TaRuNiPt (Pmmm)

This crystal was modelled from TaRuCoPt (Pmmm) by replacing Co by Ni.

Method
VASP relaxed the cell in r2SCAN, with PBE PAW potentials (Ni, Ru_pv, Ta_pv, Pt), a 500 eV cutoff, Gaussian smearing of 0.1 eV. That geometry also served for RPA@r2SCAN (VASP). A copy was also relaxed with the machine-learned potential SevenNet-0.

Computing times, on virtual CPUs of a shared AMD EPYC server
Method | k-points | One run
r2SCAN (VASP) | 11×11×10 | 2.6 min on 4 CPUs
RPA@r2SCAN (VASP) | n/a | 81 min on 16 CPUs
SevenNet-0 | n/a | under 1 s on 1 CPU
One run is the wall time to compute the 4-atom cell from scratch, at fixed geometry with those k-points, plus any analysis of its bands, orbitals and charges, which differs between methods. The RPA's time for a cell covers about twenty starts of its program, on the primitive cell and several k-meshes, which count as one run.

The properties listed below are for a state with no moment on Ni. The RPA's numerical error is about 5 meV per atom in a crystal with a clear gap and 15 in one without, or at times three times that, so it doesn't resolve smaller differences. Its formation energies count from magnetic elements whose own energies can be 0.1 to 0.2 eV per atom off. The Fermi velocity is from interpolated bands, which at times puts it 10 to 20% too low. The density of states is a broadened average over interpolated bands, and can be 20% or more from the value at the Fermi level itself.

Structure
{"space_group": "Pmmm (No. 47)", "abc_angstrom": [3.723, 3.791, 3.995], "angles": [90, 90, 90], "sites": [["Ni", "1g", 0, 0.5, 0.5], ["Ru", "1f", 0.5, 0.5, 0], ["Ta", "1a", 0, 0, 0], ["Pt", "1d", 0.5, 0, 0.5]]}

Properties
Property | Method and value
Formation energy (eV/atom) | r2SCAN gives −0.493, RPA@r2SCAN gives −0.488, SevenNet-0 gives −0.445
Volume per atom (Å³) | r2SCAN gives 14.10, SevenNet-0 gives 14.49
Bulk modulus (GPa) | SevenNet-0 gives 253
Density of states at E_F (states/eV per atom) | r2SCAN gives 0.76
Highest phonon at Γ (cm⁻¹) | SevenNet-0 gives 209
Mean Fermi velocity (10⁵ m/s) | r2SCAN gives 2.8

It has no band gap in r2SCAN, and the states at the Fermi level are mainly Ni d, Ru d and Pt d. The hybrid HSE06 in the program VASP has no result, as it failed a test of convergence.

Stability
At 0 K, BEEF-vdW in the program VASP finds no imaginary vibration at the zone centre.